Orthorhombic CrCoF2Cl2 from first principles

CrCoF2Cl2 was built from FeCoF2Cl2 (Cmmm; itself made from FeF2 by substitution) by replacing Fe by Cr.

How was it computed?
GPAW relaxed the cell in PBE, with GPAW's PBE PAW data sets, plane waves to 650 eV, Gaussian smearing of 0.1 eV. A copy was also relaxed with the machine-learned potential MACE-MPA-0 and LDA (VASP).

Computing times, on virtual CPUs of a shared server
Method | k-points | One run
PBE (GPAW) | 7×7×10 | 2.7 min on 8 CPUs
LDA (VASP) | 7×7×10 | not given
rSCAN (VASP) | 7×7×10 | not given
MACE-MPA-0 | n/a | under 1 s on 1 CPU
One run is the wall time to compute the 6-atom cell from scratch, at fixed geometry with those k-points, plus any analysis of its bands, orbitals and charges, which differs between methods.

PBE often misses the gap of magnetic compounds like this one. Bulk CrCoF2Cl2 was computed with one antiparallel order, which can lower its symmetry. At its relaxed geometry under PBE, the parallel order ends about 80 meV per magnetic atom higher, and no other order was tried.

What does the calculation predict?
Property | Method and value
Formation energy (eV/atom) | PBE gives −1.343, LDA gives −1.415
Spin moment per atom (μB) | PBE gives 0.17, LDA gives 0.15
Volume per atom (Å³) | PBE gives 15.69, MACE-MPA-0 gives 16.45, LDA gives 13.82
Bulk modulus (GPa) | MACE-MPA-0 gives 59

It has no band gap in PBE, and the states at the Fermi level are mainly Co d.

What is known of its stability?
At 0 K, local-orbital PBEsol in the program SIESTA finds it unstable, with imaginary vibration at the zone centre (down to 31i cm⁻¹).

Where are the atoms?
data_CrCoF2Cl2
_symmetry_space_group_name_H-M 'Cmmm'
_symmetry_Int_Tables_number 65
_cell_length_a 6.64
_cell_length_b 8.031
_cell_length_c 3.53
_cell_angle_alpha 90
_cell_angle_beta 90
_cell_angle_gamma 90
loop_
_atom_site_label
_atom_site_fract_x
_atom_site_fract_y
_atom_site_fract_z
F1 0.2958 0 0
Cl1 0 0.2088 0.5
Cr1 0 0 0
Co1 0 0.5 0.5